Relaxed structures: BaCu2As2

Films of BaCu2As2 with (101) faces were cut to different thicknesses. Each has the bulk's composition, and bare surfaces. Indices refer to the conventional cell of the ordered crystal (I4/mmm). The in-plane lattice was held at the bulk's, and all atoms relaxed.

The (101) surface of BaCu2As2 (I4/mmm), 3.9 Å film, relaxed in r2SCAN (VASP):
5
Lattice="4.2077 0 0 -2.1039 6.2356 0 0 0 15.8489" pbc="T T F"
As 0 5.446 6.482
Cu 2.104 4.618 7.144
Ba 0 1.524 7.924
Cu 0 4.665 8.705
As 2.104 3.837 9.367

The (101) surface of BaCu2As2 (I4/mmm), 3.9 Å film, relaxed in PBEsol (VASP):
5
Lattice="4.2083 0 0 -2.1042 5.9836 0 0 0 15.8489" pbc="T T F"
As 0 5.177 6.452
Cu 2.104 4.361 7.13
Ba 0 1.462 7.924
Cu 0 4.546 8.719
As 2.104 3.731 9.397

The (101) surface of BaCu2As2 (I4/mmm), 7.9 Å film, relaxed in r2SCAN (VASP):
10
Lattice="4.2077 0 0 -2.1039 6.2356 0 0 0 19.784" pbc="T T F"
As 0 5.187 6.567
Cu 2.104 4.502 7.299
Ba 0 1.594 7.585
Cu 0 5.029 9.01
As 2.104 3.625 9.477
As 2.104 0.946 10.307
Cu 2.104 5.778 10.774
Ba 0 2.977 12.199
Cu 2.104 0.069 12.485
As 2.104 5.619 13.217

The (101) surface of BaCu2As2 (I4/mmm), 7.9 Å film, relaxed in PBEsol (VASP):
10
Lattice="4.2083 0 0 -2.1042 5.9836 0 0 0 19.784" pbc="T T F"
As 0 4.946 6.554
Cu 2.104 4.257 7.28
Ba 0 1.51 7.584
Cu 0 4.806 8.989
As 2.104 3.458 9.495
As 2.104 0.928 10.289
Cu 2.104 5.564 10.795
Ba 0 2.876 12.2
Cu 2.104 0.129 12.504
As 2.104 5.423 13.23

The (101) surface of BaCu2As2 (I4/mmm), 11.8 Å film, relaxed in r2SCAN (VASP):
15
Lattice="4.2077 0 0 -2.1039 6.2356 0 0 0 23.719" pbc="T T F"
As 0 5.277 6.539
Cu 2.104 4.522 7.073
Ba 0 1.579 7.655
Cu 0 5.102 9.006
As 2.104 3.726 9.275
As 2.104 0.767 10.527
Cu 2.104 5.739 10.724
Ba 0 3.047 11.86
Cu 2.104 0.355 12.995
As 2.104 5.327 13.192
As 2.104 2.369 14.444
Cu 0 0.992 14.713
Ba 0 4.515 16.064
Cu 2.104 1.572 16.646
As 0 0.817 17.18

The (101) surface of BaCu2As2 (I4/mmm), 11.8 Å film, relaxed in PBEsol (VASP):
15
Lattice="4.2083 0 0 -2.1042 5.9836 0 0 0 23.719" pbc="T T F"
As 0 4.917 6.575
Cu 2.104 4.167 7.113
Ba 0 1.416 7.607
Cu 0 4.8 9.025
As 2.104 3.368 9.325
As 2.104 0.729 10.537
Cu 2.104 5.447 10.67
Ba 0 2.924 11.86
Cu 2.104 0.401 13.049
As 2.104 5.119 13.182
As 2.104 2.48 14.394
Cu 0 1.048 14.694
Ba 0 4.432 16.112
Cu 2.104 1.681 16.606
As 0 0.931 17.144
